Computed properties of ZrTi4N5 (C2/m)

The starting structure is that of TiN (Fm-3m), with 1/5 of the Ti replaced by Zr in one ordered arrangement.

The DFT code relaxed the cell in PBEsol, with the DFT code's soft PAW datasets, plane waves to 420 eV, Gaussian smearing of 0.1 eV. A copy was also relaxed with the machine-learned potential PET-MAD-S 1.6.

Computing times, on virtual CPUs of a shared Intel Xeon (Granite Rapids) server
Method | k-points | One run
PBEsol | 10×10×10 | 90 s on 4 CPUs
r2SCAN | 10×10×10 | 2.6 min on 2 CPUs
PET-MAD-S 1.6 | n/a | under 1 s on 1 CPU
One run is the wall time to compute the 10-atom cell from scratch, at fixed geometry with those k-points, plus any analysis of its bands, orbitals and charges, which differs between methods.

The density of states is a broadened average over interpolated bands, and can be 20% or more from the value at the Fermi level itself.

The crystal is monoclinic (C2/m). Its primitive cell in extended XYZ format, in Å:
10
Lattice="0 -3.025 0 -5.0255 1.5125 -0.0013 -1.3723 1.5125 -6.4683" pbc="T T T"
N -4.653 0 -2.552
N -1.745 0 -3.917
N -4.119 1.512 -5.23
N 0 0 0
N -2.278 -1.512 -1.24
Ti -3.665 0 -0.604
Ti -0.896 0 -1.883
Ti -5.502 0 -4.587
Ti -2.733 0 -5.866
Zr -3.199 1.512 -3.235

At 0 K, PBEsol finds no imaginary vibration at the zone centre.

Property | PBEsol | PET-MAD-S 1.6
Formation energy (eV/atom) | −1.892 | −1.955
Volume per atom (Å³) | 9.83 | 10.11
Bulk modulus (GPa) | n/a | 240
Density of states at E_F (states/eV per atom) | 0.41 | n/a
Highest phonon at Γ (cm⁻¹) | 608 | 574

It has no band gap in PBEsol, and the states at the Fermi level are mainly Ti d.